Crystal record: W2Mo2Se5Te3 (P3m1)

The starting structure is that of WSe2 (P6_3/mmc), with 1/2 of the W replaced by Mo and 3/8 of the Se replaced by Te in one ordered arrangement.

PBE+D3(BJ): plane-wave DFT (VASP), gave the structure
HSE06@PBE: hybrid DFT (GPAW), at the PBE+D3(BJ) geometry
PET-OMat-S+D3(BJ): machine-learned potential, relaxed for itself
GLLB-SC: DFT with a model potential (GPAW), at the PBE+D3(BJ) geometry

Computing times, on virtual CPUs of a shared server
Method | k-points | One run
PBE+D3(BJ) (VASP) | 9×9×1 | not given
GLLB-SC (GPAW) | 9×9×1 | 6.5 min on 2 CPUs
HSE06@PBE (GPAW) | 5×5×1 | 4.5 min on 4 CPUs
PET-OMat-S+D3(BJ) | n/a | under 1 s on 1 CPU
One run is the wall time to compute the 12-atom cell from scratch, at fixed geometry with those k-points, plus any analysis of its bands, orbitals and charges, which differs between methods.

Spin-orbit coupling is left out of the properties listed below, though the crystal holds Te and W. In GLLB-SC, the conduction edge lies off the points of symmetry and was only roughly located, which at times puts the electron mass 10% or more off.

The crystal is trigonal (P3m1). Its primitive cell in fractional coordinates:
a, b, c = 3.359, 3.359, 26.263 Å; α, β, γ = 90°, 90°, 120°
Se 0 0 0.8092
Se 0.3333 0.6667 0.6953
Se 0.3333 0.6667 0.063
Se 0 0 0.3037
Se 0.3333 0.6667 0.1893
Mo 0 0 0.6331
Mo 0.3333 0.6667 0.3658
Te 0.3333 0.6667 0.5613
Te 0 0 0.944
Te 0 0 0.4376
W 0.3333 0.6667 0.8718
W 0 0 0.1261

Property | Method and value
Band gap (eV) | PBE+D3(BJ) gives 0.28, HSE06@PBE gives 0.74, GLLB-SC gives 0.48
Formation energy (eV/atom) | PBE+D3(BJ) gives −0.429, PET-OMat-S+D3(BJ) gives −0.434
Volume per atom (Å³) | PBE+D3(BJ) gives 21.38, PET-OMat-S+D3(BJ) gives 21.50
Bulk modulus (GPa) | PET-OMat-S+D3(BJ) gives 54
Harmonic-mean electron mass (m_e) | GLLB-SC gives 0.663
Harmonic-mean hole mass (m_e) | GLLB-SC gives 1.20

At 0 K, PET-OMat-S+D3(BJ) finds no imaginary vibration in a supercell of 48 atoms.